Relaxed structures: Zr4TaN4

Films of Zr4TaN4 with (001) faces were cut to different thicknesses. Each has the bulk's composition, and bare surfaces. Indices refer to the conventional cell of the ordered crystal (I4/m). The in-plane lattice was held at the bulk's, and all atoms relaxed.

Zr4TaN4 (I4/m), relaxed in r2SCAN+SOC:
{"group": "I4/m", "cell": {"a": 7.086, "c": 4.638}, "sites": [["N", "8h", 0.0977, 0.2955, 0], ["Ta", "2a", 0, 0, 0], ["Zr", "8h", 0.0994, 0.3014, 0.5]]}

The (001) surface of Zr4TaN4 (I4/m), 4.6 Å film, relaxed in r2SCAN:
18
Lattice="7.0862 0 0 0 7.0862 0 0 0 15.3011" pbc="T T F"
N 2.846 1.477 6.395
N 5.609 2.846 6.395
N 1.477 4.24 6.395
N 4.24 5.609 6.395
Zr 4.902 0.745 6.574
Zr 0.745 2.184 6.574
Ta 3.543 3.543 6.635
Zr 6.341 4.902 6.574
Zr 2.184 6.341 6.574
Ta 0 0 8.667
Zr 2.798 1.359 8.727
Zr 5.728 2.798 8.727
Zr 1.359 4.288 8.727
Zr 4.288 5.728 8.727
N 5.021 0.697 8.906
N 0.697 2.066 8.906
N 6.39 5.021 8.906
N 2.066 6.39 8.906

The (001) surface of Zr4TaN4 (I4/m), 4.6 Å film, relaxed in PBEsol:
18
Lattice="7.0417 0 0 0 7.0417 0 0 0 15.3011" pbc="T T F"
N 2.825 1.465 6.405
N 5.577 2.825 6.405
N 1.465 4.217 6.405
N 4.217 5.577 6.405
Zr 4.865 0.745 6.59
Zr 0.745 2.176 6.59
Ta 3.521 3.521 6.628
Zr 6.297 4.865 6.59
Zr 2.176 6.297 6.59
Ta 0 0 8.674
Zr 2.776 1.344 8.711
Zr 5.697 2.776 8.711
Zr 1.344 4.266 8.711
Zr 4.266 5.697 8.711
N 4.985 0.696 8.897
N 0.696 2.056 8.897
N 6.345 4.985 8.897
N 2.056 6.345 8.897

The (001) surface of Zr4TaN4 (I4/m), 4.6 Å film, relaxed in r2SCAN+SOC:
18
Lattice="7.0854 0 0 0 7.0854 0 0 0 15.3011" pbc="T T F"
N 2.846 1.477 6.397
N 5.608 2.846 6.397
N 1.477 4.239 6.397
N 4.239 5.608 6.397
Zr 4.902 0.744 6.574
Zr 0.744 2.184 6.574
Ta 3.543 3.543 6.637
Zr 6.341 4.902 6.574
Zr 2.184 6.341 6.574
Ta 0 0 8.664
Zr 2.798 1.359 8.727
Zr 5.727 2.798 8.727
Zr 1.359 4.287 8.727
Zr 4.287 5.727 8.727
N 5.02 0.697 8.904
N 0.697 2.065 8.904
N 6.389 5.02 8.904
N 2.065 6.389 8.904

The (001) surface of Zr4TaN4 (I4/m), 6.9 Å film, relaxed in r2SCAN:
27
Lattice="7.0862 0 0 0 7.0862 0 0 0 17.6023" pbc="T T F"
N 2.842 1.448 6.402
N 5.639 2.842 6.402
N 1.448 4.244 6.402
N 4.244 5.639 6.402
Zr 4.897 0.77 6.583
Zr 0.77 2.189 6.583
Ta 3.543 3.543 6.6
Zr 6.316 4.897 6.583
Zr 2.189 6.316 6.583
Ta 0 0 8.801
N 5.007 0.658 8.801
Zr 2.865 1.453 8.801
N 0.658 2.08 8.801
Zr 5.633 2.865 8.801
Zr 1.453 4.221 8.801
N 6.428 5.007 8.801
Zr 4.221 5.633 8.801
N 2.08 6.428 8.801
Zr 4.897 0.77 11.019
Zr 0.77 2.189 11.019
Ta 3.543 3.543 11.002
Zr 6.316 4.897 11.019
Zr 2.189 6.316 11.019
N 2.842 1.448 11.2
N 5.639 2.842 11.2
N 1.448 4.244 11.2
N 4.244 5.639 11.2

The (001) surface of Zr4TaN4 (I4/m), 6.9 Å film, relaxed in PBEsol:
27
Lattice="7.0417 0 0 0 7.0417 0 0 0 17.6023" pbc="T T F"
N 2.824 1.445 6.417
N 5.597 2.824 6.417
N 1.445 4.218 6.417
N 4.218 5.597 6.417
Zr 4.861 0.766 6.606
Zr 0.766 2.181 6.606
Ta 3.521 3.521 6.583
Zr 6.276 4.861 6.606
Zr 2.181 6.276 6.606
Ta 0 0 8.801
N 4.963 0.661 8.801
Zr 2.828 1.426 8.801
N 0.661 2.079 8.801
Zr 5.616 2.828 8.801
Zr 1.426 4.214 8.801
N 6.381 4.963 8.801
Zr 4.214 5.616 8.801
N 2.079 6.381 8.801
Zr 4.861 0.766 10.996
Zr 0.766 2.181 10.996
Ta 3.521 3.521 11.019
Zr 6.276 4.861 10.996
Zr 2.181 6.276 10.996
N 2.824 1.445 11.185
N 5.597 2.824 11.185
N 1.445 4.218 11.185
N 4.218 5.597 11.185

The (001) surface of Zr4TaN4 (I4/m), 6.9 Å film, relaxed in r2SCAN+SOC:
27
Lattice="7.0854 0 0 0 7.0854 0 0 0 17.6023" pbc="T T F"
N 2.841 1.448 6.402
N 5.638 2.841 6.402
N 1.448 4.244 6.402
N 4.244 5.638 6.402
Zr 4.897 0.77 6.584
Zr 0.77 2.189 6.584
Ta 3.543 3.543 6.602
Zr 6.315 4.897 6.584
Zr 2.189 6.315 6.584
Ta 0 0 8.801
N 5.006 0.659 8.801
Zr 2.864 1.452 8.801
N 0.659 2.079 8.801
Zr 5.633 2.864 8.801
Zr 1.452 4.221 8.801
N 6.427 5.006 8.801
Zr 4.221 5.633 8.801
N 2.079 6.427 8.801
Zr 4.897 0.77 11.019
Zr 0.77 2.189 11.019
Ta 3.543 3.543 11
Zr 6.315 4.897 11.019
Zr 2.189 6.315 11.019
N 2.841 1.448 11.201
N 5.638 2.841 11.201
N 1.448 4.244 11.201
N 4.244 5.638 11.201

The (001) surface of Zr4TaN4 (I4/m), 9.2 Å film, relaxed in r2SCAN:
36
Lattice="7.0862 0 0 0 7.0862 0 0 0 19.9034" pbc="T T F"
N 2.841 1.451 6.413
N 5.635 2.841 6.413
N 1.451 4.245 6.413
N 4.245 5.635 6.413
Zr 4.897 0.761 6.566
Zr 0.761 2.189 6.566
Ta 3.543 3.543 6.622
Zr 6.325 4.897 6.566
Zr 2.189 6.325 6.566
Ta 0 0 8.775
N 5.001 0.677 8.768
Zr 2.855 1.435 8.82
N 0.677 2.085 8.768
Zr 5.652 2.855 8.82
Zr 1.435 4.231 8.82
N 6.409 5.001 8.768
Zr 4.231 5.652 8.82
N 2.085 6.409 8.768
Zr 4.978 0.688 11.083
N 2.866 1.458 11.135
Zr 0.688 2.108 11.083
N 5.629 2.866 11.135
Ta 3.543 3.543 11.129
N 1.458 4.22 11.135
Zr 6.398 4.978 11.083
N 4.22 5.629 11.135
Zr 2.108 6.398 11.083
Ta 0 0 13.281
Zr 2.782 1.354 13.338
Zr 5.732 2.782 13.338
Zr 1.354 4.304 13.338
Zr 4.304 5.732 13.338
N 4.994 0.702 13.491
N 0.702 2.092 13.491
N 6.384 4.994 13.491
N 2.092 6.384 13.491

The (001) surface of Zr4TaN4 (I4/m), 9.2 Å film, relaxed in PBEsol:
36
Lattice="7.0417 0 0 0 7.0417 0 0 0 19.9034" pbc="T T F"
N 2.82 1.448 6.436
N 5.594 2.82 6.436
N 1.448 4.222 6.436
N 4.222 5.594 6.436
Zr 4.858 0.759 6.6
Zr 0.759 2.183 6.6
Ta 3.521 3.521 6.609
Zr 6.283 4.858 6.6
Zr 2.183 6.283 6.6
Ta 0 0 8.768
N 4.966 0.677 8.79
Zr 2.824 1.41 8.828
N 0.677 2.076 8.79
Zr 5.632 2.824 8.828
Zr 1.41 4.218 8.828
N 6.364 4.966 8.79
Zr 4.218 5.632 8.828
N 2.076 6.364 8.79
Zr 4.931 0.697 11.076
N 2.844 1.445 11.113
Zr 0.697 2.111 11.076
N 5.596 2.844 11.113
Ta 3.521 3.521 11.135
N 1.445 4.198 11.113
Zr 6.345 4.931 11.076
N 4.198 5.596 11.113
Zr 2.111 6.345 11.076
Ta 0 0 13.295
Zr 2.762 1.338 13.304
Zr 5.704 2.762 13.304
Zr 1.338 4.28 13.304
Zr 4.28 5.704 13.304
N 4.969 0.701 13.467
N 0.701 2.073 13.467
N 6.341 4.969 13.467
N 2.073 6.341 13.467

The (001) surface of Zr4TaN4 (I4/m), 9.2 Å film, relaxed in r2SCAN+SOC:
36
Lattice="7.0854 0 0 0 7.0854 0 0 0 19.9034" pbc="T T F"
N 2.84 1.451 6.413
N 5.635 2.84 6.413
N 1.451 4.245 6.413
N 4.245 5.635 6.413
Zr 4.896 0.761 6.566
Zr 0.761 2.189 6.566
Ta 3.543 3.543 6.624
Zr 6.324 4.896 6.566
Zr 2.189 6.324 6.566
Ta 0 0 8.775
N 5.001 0.677 8.768
Zr 2.855 1.434 8.821
N 0.677 2.085 8.768
Zr 5.651 2.855 8.821
Zr 1.434 4.23 8.821
N 6.409 5.001 8.768
Zr 4.23 5.651 8.821
N 2.085 6.409 8.768
Zr 4.977 0.688 11.083
N 2.866 1.458 11.136
Zr 0.688 2.108 11.083
N 5.627 2.866 11.136
Ta 3.543 3.543 11.129
N 1.458 4.22 11.136
Zr 6.398 4.977 11.083
N 4.22 5.627 11.136
Zr 2.108 6.398 11.083
Ta 0 0 13.28
Zr 2.781 1.353 13.337
Zr 5.732 2.781 13.337
Zr 1.353 4.304 13.337
Zr 4.304 5.732 13.337
N 4.993 0.702 13.49
N 0.702 2.092 13.49
N 6.383 4.993 13.49
N 2.092 6.383 13.49
